Cubic TaNb2Ru from first principles

This crystal was modelled from TaV2Ru (F-43m) by replacing V by Nb.

How was it computed?
Structure relaxed by r2SCAN in our DFT code. Relaxed separately: PBEsol (our DFT code).

Computing times, on virtual CPUs of a shared AMD EPYC server
Method | k-points | One run
r2SCAN (our DFT code) | 11×11×11 | 24 s on 1 CPU
PBEsol (our DFT code) | 11×11×11 | 21 s on 1 CPU
rMS-RPBEl (VASP) | 11×11×11 | not given
r2SCAN+rVV10 (our DFT code) | 11×11×11 | 18 s on 1 CPU
HSE06 (our DFT code) | 9×9×9 | 42 s on 4 CPUs
HSEsol (our DFT code) | 9×9×9 | 36 s on 4 CPUs
One run is the wall time to compute the 4-atom cell from scratch, at fixed geometry with those k-points, plus any analysis of its bands, orbitals and charges, which differs between methods.

The plasma energy is the unscreened one, from the bands' slopes on the Fermi surface, which was sampled on a fine grid of its own, and not on the k-mesh. It is not the plasmon's energy, which is shifted by transitions between bands. Among metals that have been measured, Drude fits to optical data mostly come within 10% of such values for simple and noble metals. They are up to about 40% lower for transition metals and their compounds, and lower still for strongly correlated ones. Spin-orbit coupling can matter with Ta: in tests on metals with 5d elements, it lowered the plasma energy by 5% typically and 17% at most. The resistivity is only the part that phonons cause in a perfect, ordered crystal, by the Boltzmann equation with harmonic phonons and no thermal expansion. In tests, half of 74 compounds measured 1.1 to 2 times r2SCAN's value, or 1.2 to 2.1 times PBEsol's, in part from their defects. A quarter measured more, carbides often several times as much, and a few about a third less than was computed. Spin-orbit coupling is left out, and can matter with Ta: in tests with Ta, W, Re, Ir and Pt, leaving it out put the resistivity 4 to 36% low.

Where are the atoms?
The crystal is cubic (F-43m). Its primitive cell in POSCAR format:
TaNb2Ru
1.0
0 3.2143 3.2143
3.2143 0 3.2143
3.2143 3.2143 0
Nb Ru Ta
2 1 1
Direct
0.5 0.5 0.5
0.75 0.75 0.75
0.25 0.25 0.25
0 0 0

What is known of its stability?
At 0 K, r2SCAN finds no imaginary vibration in a supercell of 256 atoms.

What does the calculation predict?
Property | Method and value
Formation energy (eV/atom) | r2SCAN gives −0.264, PBEsol gives −0.236
Volume per atom (Å³) | r2SCAN gives 16.60, PBEsol gives 16.27
Resistivity from phonons at 300 K (mean over directions), in μΩ cm | r2SCAN gives 10.1, PBEsol gives 9.1
Drude plasma energy (mean over directions), in eV | r2SCAN gives 5.82, PBEsol gives 5.86

It has no band gap in r2SCAN, and the states at the Fermi level are mainly Nb d and Ru d. It has none in HSE06 or HSEsol either.